Trigonal AgNiSb2 from first principles

This crystal was built from AuNiSb2 (P-3m1; itself made from NiCuSb2 by substitution) by replacing Au by Ag.

Method
PBE: plane-wave DFT (VASP), gave the structure
PET-OMat-S: machine-learned potential, relaxed for itself

Computing times, on virtual CPUs of a shared server
Method | k-points | One run
PBE (VASP) | 10×10×7 | 56 s on 1 CPU
r2SCAN (VASP) | 10×10×7 | 4.5 min on 2 CPUs
PET-OMat-S | n/a | under 1 s on 1 CPU
One run is the wall time to compute the 4-atom cell from scratch, at fixed geometry with those k-points, plus any analysis of its bands, orbitals and charges, which differs between methods.

The density of states is a broadened average over interpolated bands, and can be 20% or more from the value at the Fermi level itself. The properties listed below are for a state with no moment on Ni. The Fermi velocity is from interpolated bands, which at times puts it 10 to 20% too low.

Structure
data_AgNiSb2
_symmetry_space_group_name_H-M 'P-3m1'
_symmetry_Int_Tables_number 164
_cell_length_a 4.173
_cell_length_b 4.173
_cell_length_c 5.594
_cell_angle_alpha 90
_cell_angle_beta 90
_cell_angle_gamma 120
loop_
_atom_site_label
_atom_site_fract_x
_atom_site_fract_y
_atom_site_fract_z
Ni1 0 0 0.5
Sb1 0.3333 0.6667 0.3034
Ag1 0 0 0

Properties
Formation energy (eV/atom): PBE gives −0.122, PET-OMat-S gives −0.124
Volume per atom (Å³): PBE gives 21.09, PET-OMat-S gives 20.89
Bulk modulus (GPa): PET-OMat-S gives 81
Density of states at E_F (states/eV per atom): PBE gives 0.37
Mean Fermi velocity (10⁵ m/s): PBE gives 7.1

It has no band gap in PBE, and the states at the Fermi level are mainly Ni d and Sb p.

Stability
At 0 K, PET-OMat-S finds no imaginary vibration in a supercell of 32 atoms.